Relaxed structures: NbZn3

In NbZn3, every Nb atom was replaced by Ti, V or Hf. Each began in the structure of NbZn3, and the atoms and the lattice relaxed within its symmetry.

NbZn3 (Pm-3m), relaxed in PBEsol (Quantum ESPRESSO):
{"group": "Pm-3m", "cell": {"a": 3.871}, "sites": [["Nb", "1a", 0, 0, 0], ["Zn", "3c", 0, 0.5, 0.5]]}

NbZn3 (Pm-3m), relaxed in LDA (VASP):
{"group": "Pm-3m", "cell": {"a": 3.843}, "sites": [["Nb", "1a", 0, 0, 0], ["Zn", "3c", 0, 0.5, 0.5]]}

TiZn3 (Pm-3m), relaxed in PBEsol (Quantum ESPRESSO):
{"group": "Pm-3m", "cell": {"a": 3.848}, "sites": [["Ti", "1a", 0, 0, 0], ["Zn", "3c", 0, 0.5, 0.5]]}

TiZn3 (Pm-3m), relaxed in LDA (VASP):
{"group": "Pm-3m", "cell": {"a": 3.812}, "sites": [["Ti", "1a", 0, 0, 0], ["Zn", "3c", 0, 0.5, 0.5]]}

VZn3 (Pm-3m), relaxed in PBEsol (Quantum ESPRESSO):
{"group": "Pm-3m", "cell": {"a": 3.755}, "sites": [["V", "1a", 0, 0, 0], ["Zn", "3c", 0, 0.5, 0.5]]}

VZn3 (Pm-3m), relaxed in LDA (VASP):
{"group": "Pm-3m", "cell": {"a": 3.722}, "sites": [["V", "1a", 0, 0, 0], ["Zn", "3c", 0, 0.5, 0.5]]}

VZn3 (Pm-3m), relaxed in r2SCAN (GPAW):
{"group": "Pm-3m", "cell": {"a": 3.791}, "sites": [["V", "1a", 0, 0, 0], ["Zn", "3c", 0, 0.5, 0.5]]}

HfZn3 (Pm-3m), relaxed in LDA (VASP):
{"group": "Pm-3m", "cell": {"a": 3.93}, "sites": [["Hf", "1a", 0, 0, 0], ["Zn", "3c", 0, 0.5, 0.5]]}

HfZn3 (Pm-3m), held on the lattice of NbZn3, relaxed in PBEsol (Quantum ESPRESSO):
{"group": "Pm-3m", "cell": {"a": 3.871}, "sites": [["Hf", "1a", 0, 0, 0], ["Zn", "3c", 0, 0.5, 0.5]]}

HfZn3 (Pm-3m), held on the lattice of NbZn3, relaxed in LDA (VASP):
{"group": "Pm-3m", "cell": {"a": 3.843}, "sites": [["Hf", "1a", 0, 0, 0], ["Zn", "3c", 0, 0.5, 0.5]]}

HfZn3 (Pm-3m), held on the lattice of NbZn3, relaxed in r2SCAN (GPAW):
{"group": "Pm-3m", "cell": {"a": 3.905}, "sites": [["Hf", "1a", 0, 0, 0], ["Zn", "3c", 0, 0.5, 0.5]]}
